Relaxed structures: W2MoS6

In a sheet of W2MoS6, every S atom was replaced by O, Se or Te. Each began in the structure of W2MoS6, and the atoms and the in-plane lattice relaxed within its symmetry.

A sheet of W2MoO6, relaxed in PBEsol (Quantum ESPRESSO):
9
Lattice="7.4174 -0.0003 0 -0.5298 2.7533 0 0 0 15.5762" pbc="T T F"
O 3.184 0.613 6.567
O 0.539 1.531 6.566
O 5.283 2.444 6.565
W 1.589 0.306 7.788
Mo 6.348 1.222 7.788
W 3.719 2.143 7.788
O 3.184 0.613 9.009
O 0.539 1.531 9.01
O 5.283 2.444 9.011
